Relaxed structures: InSb

Films of InSb with (010) faces were cut to different thicknesses. Each has the bulk's composition, and bare surfaces. The in-plane lattice was held at the bulk's, and all atoms relaxed.

The (010) surface of InSb (Pmmn), 6.1 Å film, relaxed in PBE (Quantum ESPRESSO):
4
Lattice="4.3828 0 0 0 4.3602 0 0 0 16.0422" pbc="T T F"
Sb 1.096 0 6.117
In 3.287 2.18 6.947
In 1.096 0 9.095
Sb 3.287 2.18 9.925

The (010) surface of InSb (Pmmn), 6.1 Å film, relaxed in LDA (CP2K):
4
Lattice="4.2436 0 0 0 4.2665 0 0 0 16.0422" pbc="T T F"
Sb 1.061 0 6.159
In 3.183 2.133 6.975
In 1.061 0 9.067
Sb 3.183 2.133 9.883

The (010) surface of InSb (Pmmn), 9.1 Å film, relaxed in PBE (Quantum ESPRESSO):
6
Lattice="4.3828 0 0 0 4.3602 0 0 0 19.0843" pbc="T T F"
Sb 1.179 0 6.482
In 3.371 2.18 6.513
In 1.18 0 9.542
Sb 3.371 2.18 9.542
Sb 1.179 0 12.603
In 3.371 2.18 12.571

The (010) surface of InSb (Pmmn), 9.1 Å film, relaxed in LDA (CP2K):
6
Lattice="4.2436 0 0 0 4.2665 0 0 0 19.0843" pbc="T T F"
Sb 1.142 0 6.542
In 3.264 2.133 6.582
In 1.142 0 9.542
Sb 3.264 2.133 9.542
Sb 1.142 0 12.543
In 3.264 2.133 12.503

The (010) surface of InSb (Pmmn), 12.2 Å film, relaxed in PBE (Quantum ESPRESSO):
8
Lattice="4.3828 0 0 0 4.3602 0 0 0 22.1265" pbc="T T F"
Sb 1.108 0 6.445
In 3.301 2.18 6.685
In 1.089 0 9.408
Sb 3.282 2.18 9.673
Sb 1.101 0 12.454
In 3.294 2.18 12.719
In 1.081 0 15.442
Sb 3.275 2.18 15.682

The (010) surface of InSb (Pmmn), 12.2 Å film, relaxed in LDA (CP2K):
8
Lattice="4.2436 0 0 0 4.2665 0 0 0 22.1265" pbc="T T F"
Sb 1.064 0 6.565
In 3.186 2.133 6.759
In 1.062 0 9.47
Sb 3.183 2.133 9.681
Sb 1.06 0 12.446
In 3.182 2.133 12.656
In 1.057 0 15.368
Sb 3.179 2.133 15.561

The (010) surface of InSb (Pmmn), 15.2 Å film, relaxed in PBE (Quantum ESPRESSO):
10
Lattice="4.3828 0 0 0 4.3602 0 0 0 25.1687" pbc="T T F"
Sb 1.075 0 6.5
In 3.278 2.18 6.809
In 0.746 0 9.432
Sb 2.988 2.18 9.968
Sb 1.912 0 12.584
In 4.33 2.18 12.584
Sb 2.988 2.18 15.2
In 0.746 0 15.737
In 3.278 2.18 18.36
Sb 1.075 0 18.668
